Relaxed structures: Al2CS

In Al2CS, every S atom was replaced by O or Te. Each began in the structure of Al2CS, and the atoms and the lattice relaxed within its symmetry.

Al2CS (I-42d), relaxed in optB88-vdW (VASP):
{"group": "I-42d", "cell": {"a": 5.038, "c": 9.719}, "sites": [["Al", "8d", 0.1761, 0.75, 0.125], ["C", "4a", 0, 0, 0], ["S", "4b", 0, 0, 0.5]]}

Al2CS (I-42d), relaxed in rMS-RPBEl (VASP):
{"group": "I-42d", "cell": {"a": 5.044, "c": 9.755}, "sites": [["Al", "8d", 0.1767, 0.75, 0.125], ["C", "4a", 0, 0, 0], ["S", "4b", 0, 0, 0.5]]}

Al2CO (I-42d), relaxed in rMS-RPBEl (VASP):
{"group": "I-42d", "cell": {"a": 4.448, "c": 9.254}, "sites": [["Al", "8d", 0.2395, 0.75, 0.125], ["C", "4a", 0, 0, 0], ["O", "4b", 0, 0, 0.5]]}

Al2CTe (I-42d), relaxed in PBEsol (our DFT code):
{"group": "I-42d", "cell": {"a": 5.45, "c": 9.958}, "sites": [["Al", "8d", 0.1341, 0.75, 0.125], ["C", "4a", 0, 0, 0], ["Te", "4b", 0, 0, 0.5]]}

Al2CTe (I-42d), relaxed in optB88-vdW (VASP):
{"group": "I-42d", "cell": {"a": 5.491, "c": 10.058}, "sites": [["Al", "8d", 0.1343, 0.75, 0.125], ["C", "4a", 0, 0, 0], ["Te", "4b", 0, 0, 0.5]]}

Al2CTe (I-42d), relaxed in rMS-RPBEl (VASP):
{"group": "I-42d", "cell": {"a": 5.483, "c": 10.07}, "sites": [["Al", "8d", 0.135, 0.75, 0.125], ["C", "4a", 0, 0, 0], ["Te", "4b", 0, 0, 0.5]]}
